Relaxed structures: Fe2Co4InAl

The amount of Cr in Fe2Co4InAl was varied, by putting it in place of one Fe atom in cells of 32 and 16 atoms. In each cell the atoms and the lattice relaxed.

Cr substituting for Fe in Fe2Co4InAl (R-3m), 12.5% Cr, spin-polarized, relaxed in PBEsol:
{"group": "R3m", "cell": {"a": 8.123, "c": 20.079}, "sites": [["Al", "3a", 0, 0, 0.0006], ["Al", "9b", 0.1673, 0.3345, 0.3335], ["Co", "3a", 0, 0, 0.1199], ["Co", "3a", 0, 0, 0.3713], ["Co", "3a", 0, 0, 0.6287], ["Co", "3a", 0, 0, 0.8818], ["Co", "9b", 0.0009, 0.5004, 0.8807], ["Co", "9b", 0.0022, 0.5011, 0.1192], ["Co", "9b", 0.1668, 0.3336, 0.9619], ["Co", "9b", 0.167, 0.334, 0.7044], ["Cr", "3a", 0, 0, 0.7477], ["Fe", "3a", 0, 0, 0.2521], ["Fe", "9b", 0.0001, 0.5001, 0.7477], ["Fe", "9b", 0.1668, 0.3335, 0.5855], ["In", "3a", 0, 0, 0.5005], ["In", "9b", 0.0018, 0.5009, 0.4996]]}

Cr substituting for Fe in Fe2Co4InAl (R-3m), 25% Cr, spin-polarized, relaxed in PBEsol:
16
Lattice="-4.0602 0 0 2.0301 -3.5162 0 0 2.3442 13.402" pbc="T T T"
In 0 0 0.001
Co -2.03 -1.172 0.952
Fe 0 -2.344 1.719
Co 0 0 2.585
Al -2.03 -1.172 3.342
Co 0 -2.344 4.111
Fe 0 0 4.983
Co -2.03 -1.172 5.727
In -2.03 1.172 6.706
Co 0 0 7.672
Cr -2.03 -1.172 8.419
Co -2.03 1.172 9.296
Al 0 0 10.049
Co -2.03 -1.172 10.822
Fe -2.03 1.172 11.68
Co 0 0 12.451
